Relaxed structures: CrPdNi4

In CrPdNi4, a fraction x of the Ni atoms was replaced by Fe. Every composition used one cell of 6 atoms with 4 of these sites, and the atoms and the lattice relaxed.

CrPdNi4 (F-43m), spin-polarized, not the ground state, relaxed in HSEsol:
{"group": "F-43m", "cell": {"a": 6.615}, "sites": [["Cr", "4a", 0, 0, 0], ["Ni", "16e", 0.1232, 0.1232, 0.6232], ["Pd", "4c", 0.25, 0.25, 0.25]]}

CrPdFeNi3 (R3m), spin-polarized, not the ground state, relaxed in PBEsol:
{"group": "R3m", "cell": {"a": 4.701, "c": 11.17}, "sites": [["Cr", "3a", 0, 0, 0.9966], ["Fe", "3a", 0, 0, 0.3755], ["Ni", "9b", 0.1669, 0.3338, 0.2089], ["Pd", "3a", 0, 0, 0.7513]]}

CrPdFe2Ni2 (Imm2), spin-polarized, not the ground state, relaxed in PBEsol (doubtful):
{"group": "Imm2", "cell": {"a": 4.626, "b": 4.653, "c": 6.631}, "sites": [["Cr", "2a", 0, 0, 0.9931], ["Fe", "4c", 0.2493, 0.5, 0.1258], ["Ni", "4d", 0, 0.25, 0.3764], ["Pd", "2b", 0, 0.5, 0.7526]]}

CrPdFe2Ni2 (Imm2), spin-polarized, not the ground state, relaxed in HSE06:
{"group": "Imm2", "cell": {"a": 4.895, "b": 4.897, "c": 6.674}, "sites": [["Cr", "2a", 0, 0, 0.9895], ["Fe", "4c", 0.2435, 0, 0.377], ["Ni", "4d", 0, 0.2505, 0.6322], ["Pd", "2b", 0, 0.5, 0.2422]]}

CrPdFe2Ni2 (Imm2), spin-polarized, not the ground state, relaxed in HSEsol:
{"group": "Imm2", "cell": {"a": 4.825, "b": 4.839, "c": 6.583}, "sites": [["Cr", "2a", 0, 0, 0.9897], ["Fe", "4c", 0.244, 0, 0.3769], ["Ni", "4d", 0, 0.2502, 0.6322], ["Pd", "2b", 0, 0.5, 0.242]]}

CrPdFe3Ni (R3m), spin-polarized, relaxed in PBEsol (doubtful):
{"group": "R3m", "cell": {"a": 4.643, "c": 11.455}, "sites": [["Cr", "3a", 0, 0, 0.0048], ["Fe", "9b", 0.1668, 0.3335, 0.4577], ["Ni", "3a", 0, 0, 0.624], ["Pd", "3a", 0, 0, 0.2482]]}
